AgInCuSn (Pm)

The starting structure is that of Ag3Sn (Pmmn), with 1/3 of the Ag replaced by Cu and 1/3 of the Ag replaced by In in one ordered arrangement.

How was it computed?
We optimised the atoms and lattice with plane-wave PBE in our DFT code, keeping the symmetry. For comparison we relaxed it with the machine-learned potential PET-OMat-S.

Computing times, on virtual CPUs of a shared Intel Xeon (Granite Rapids) server
Method | k-points | One run
PBE (our DFT code) | 6×9×7 | 3.7 min on 2 CPUs
SCAN (VASP) | 6×9×7 | not given
PET-OMat-S | n/a | under 1 s on 1 CPU
One run is the wall time to compute the 8-atom cell from scratch, at fixed geometry with those k-points, plus any analysis of its bands, orbitals and charges, which differs between methods.

A machine-learned potential finds that this structure, once disturbed, distorts and gains at least 14 meV per atom. The density of states is a broadened average over interpolated bands, and can be 20% or more from the value at the Fermi level itself. The k-mesh alone can make changes of about 3% in the density of states, so its trend here is hardly resolved.

What does the calculation predict?
Property | PBE | PET-OMat-S
Formation energy (eV/atom) | 0.061 | 0.051
Volume per atom (Å³) | 21.06 | 21.07
Density of states at E_F (states/eV per atom) | 0.37 | n/a
Highest phonon at Γ (cm⁻¹) | 177 | 179

It has no band gap in PBE.

What is known of its stability?
At 0 K, PBE finds almost no stiffness against one strain. In PBE it is unstable against its elements.

Where are the atoms?
{"space_group": "Pm (No. 6)", "abc_angstrom": [5.735, 4.246, 6.945], "angles": [90, 94.89, 90], "sites": [["Cu", "1b", 0.9997, 0.5, 0.3262], ["Cu", "1b", 0.2292, 0.5, 0.6784], ["Ag", "1a", 0.7073, 0, 0.1848], ["Ag", "1b", 0.8903, 0.5, 0.9311], ["In", "1a", 0.5155, 0, 0.783], ["In", "1a", 0.1964, 0, 0.1142], ["Sn", "1a", 0.9644, 0, 0.5892], ["Sn", "1b", 0.4972, 0.5, 0.3929]]}